Relaxed structures: Ba2CuO2ClBr

In Ba2CuO2ClBr, a fraction x of the Cl atoms was replaced by I. Every composition used one cell of 14 atoms with 2 of these sites, and the atoms and the lattice relaxed.

Ba2CuO2ClBr (Fmm2), relaxed in r2SCAN (VASP):
{"group": "Fmm2", "cell": {"a": 5.809, "b": 5.811, "c": 17.497}, "sites": [["Ba", "4a", 0, 0, 0.2056], ["Ba", "4a", 0, 0, 0.9968], ["Br", "4a", 0, 0, 0.4101], ["Cl", "4a", 0, 0, 0.7725], ["Cu", "4a", 0, 0, 0.6007], ["O", "8b", 0.25, 0.25, 0.0996]]}

Ba2CuO2ClBr (started in Fmm2), relaxed in PBEsol (VASP) (doubtful: it relaxed to a cell whose proportions differ from the given one's by over 8%):
{"group": "I4mm", "cell": {"a": 4.066, "c": 17.195}, "sites": [["Ba", "2a", 0, 0, 0.2063], ["Ba", "2a", 0, 0, 0.9959], ["Br", "2a", 0, 0, 0.4097], ["Cl", "2a", 0, 0, 0.7733], ["Cu", "2a", 0, 0, 0.6006], ["O", "4b", 0, 0.5, 0.0995]]}

Ba2CuO2ClBr (started in Fmm2), relaxed in LDA (SIESTA):
{"group": "I4mm", "cell": {"a": 4.044, "c": 16.718}, "sites": [["Ba", "2a", 0, 0, 0.2075], ["Ba", "2a", 0, 0, 0.9931], ["Br", "2a", 0, 0, 0.4079], ["Cl", "2a", 0, 0, 0.7775], ["Cu", "2a", 0, 0, 0.6003], ["O", "4b", 0, 0.5, 0.0993]]}

Ba4Cu2O4IClBr2 (Amm2), relaxed in PBEsol (VASP) (doubtful: it relaxed to a cell whose proportions differ from the given one's by over 8%):
{"group": "Amm2", "cell": {"a": 5.746, "b": 5.746, "c": 19.328}, "sites": [["Ba", "2a", 0, 0, 0.8091], ["Ba", "2a", 0, 0, 0.996], ["Ba", "2b", 0.5, 0, 0.3093], ["Ba", "2b", 0.5, 0, 0.4966], ["Br", "2a", 0, 0, 0.5716], ["Br", "2b", 0.5, 0, 0.072], ["Cl", "2a", 0, 0, 0.249], ["Cu", "2a", 0, 0, 0.4021], ["Cu", "2b", 0.5, 0, 0.9032], ["I", "2b", 0.5, 0, 0.7115], ["O", "8f", 0.2515, 0.2484, 0.9025]]}

Ba4Cu2O4IClBr2 (Amm2), relaxed in LDA (SIESTA) (doubtful: it relaxed to a cell whose proportions differ from the given one's by over 8%):
{"group": "Amm2", "cell": {"a": 5.734, "b": 5.735, "c": 18.054}, "sites": [["Ba", "2a", 0, 0, 0.1964], ["Ba", "2a", 0, 0, 0.9982], ["Ba", "2b", 0.5, 0, 0.4988], ["Ba", "2b", 0.5, 0, 0.6964], ["Br", "2a", 0, 0, 0.4198], ["Br", "2b", 0.5, 0, 0.9194], ["Cl", "2a", 0, 0, 0.7618], ["Cu", "2a", 0, 0, 0.5981], ["Cu", "2b", 0.5, 0, 0.0969], ["I", "2b", 0.5, 0, 0.2936], ["O", "8f", 0.251, 0.2484, 0.0976]]}

Ba2CuO2IBr (I4mm), relaxed in r2SCAN (VASP):
{"group": "I4mm", "cell": {"a": 4.141, "c": 19.762}, "sites": [["Ba", "2a", 0, 0, 0.0021], ["Ba", "2a", 0, 0, 0.186], ["Br", "2a", 0, 0, 0.4308], ["Cu", "2a", 0, 0, 0.5943], ["I", "2a", 0, 0, 0.7814], ["O", "4b", 0, 0.5, 0.0951]]}

Ba2CuO2IBr (I4mm), relaxed in PBEsol (VASP) (doubtful: it relaxed to a cell whose proportions differ from the given one's by over 8%):
{"group": "I4mm", "cell": {"a": 4.096, "c": 19.208}, "sites": [["Ba", "2a", 0, 0, 0.0005], ["Ba", "2a", 0, 0, 0.1876], ["Br", "2a", 0, 0, 0.4287], ["Cu", "2a", 0, 0, 0.5942], ["I", "2a", 0, 0, 0.7838], ["O", "4b", 0, 0.5, 0.0951]]}

Ba2CuO2IBr (I4mm), relaxed in LDA (SIESTA):
{"group": "I4mm", "cell": {"a": 4.079, "c": 18.469}, "sites": [["Ba", "2a", 0, 0, 0.1898], ["Ba", "2a", 0, 0, 0.9976], ["Br", "2a", 0, 0, 0.4246], ["Cu", "2a", 0, 0, 0.5935], ["I", "2a", 0, 0, 0.7891], ["O", "4b", 0, 0.5, 0.0951]]}
